Crystal record: Zn6SSeTe4 (P3m1)

This crystal was built from Cd6SSeTe4 (P3m1; itself made from CdTe by substitution) by replacing Cd by Zn.

The geometry is from r2SCAN (our DFT code, 500 eV cutoff) under symmetry constraints. Single-point runs followed with the hybrid HSE06 (our DFT code).

Computing times, on virtual CPUs of a shared AMD EPYC server
Method | k-points | One run
r2SCAN (our DFT code) | 7×7×1 | 57 s on 1 CPU
r2SCAN+D3(BJ)-ATM (our DFT code) | 7×7×1 | 50 s on 1 CPU
MN15 (VASP) | 4×4×1 | not given
HSE06 (our DFT code) | 4×4×1 | 63 s on 2 CPUs
HSE06 (VASP) | 4×4×1 | not given
One run is the wall time to compute the 12-atom cell from scratch, at fixed geometry with those k-points, plus any analysis of its bands, orbitals and charges, which differs between methods.

Spin-orbit coupling is left out of the properties listed below, though the crystal holds Te. The formation energy's elemental references include the S8 molecule. For the thermal conductivity, force constants were fitted to randomly displaced supercells, with k-meshes of their own, for the phonons' Boltzmann equation with three-phonon, four-phonon and isotope scattering. The crystal is perfect, ordered and at its 0 K volume, and conduction and scattering by electrons are left out. With r2SCAN or PBEsol, half of about 90 measured crystals came within a fifth and nine in ten within a factor of 2, not counting the softest and most anharmonic, for which no value is given. A random alloy can conduct several times less than an ordered one, and tens of times less if its masses differ widely. A learned potential lacks long-range dipole forces, and is typically 10 to 25% from DFT.

The crystal is trigonal, P3m1 (No. 156), with a = 4.187 Å, c = 20.596 Å. Its sites are S 1b (1/3, 2/3, 0.7989); Se 1c (2/3, 1/3, 0.9484); Zn 1b (1/3, 2/3, 0.9839), 1c (2/3, 1/3, 0.1596), 1b (1/3, 2/3, 0.3347), 1c (2/3, 1/3, 0.5097), 1b (1/3, 2/3, 0.6855), 1c (2/3, 1/3, 0.8288); Te 1b (1/3, 2/3, 0.1126), 1c (2/3, 1/3, 0.2877), 1b (1/3, 2/3, 0.4627), 1c (2/3, 1/3, 0.6376).

At 0 K, r2SCAN finds no imaginary vibration at the zone centre.

Property | Method and value
Band gap (eV) | r2SCAN gives 1.01, HSE06 gives 1.49
Formation energy (eV/atom) | r2SCAN gives −0.631
Volume per atom (Å³) | r2SCAN gives 26.06
Mean lattice thermal conductivity at 300 K (W/(m K)) | r2SCAN gives 6.99

In r2SCAN the gap is direct; the valence edge is mainly Te p. MN15 typically makes a semiconductor's gap 1.1 eV too wide. The hybrid MN15 in the program VASP disagrees on the band gap, giving 2.71 eV. Local-orbital LDA in the program CP2K disagrees on the band gap, giving 0.37 eV.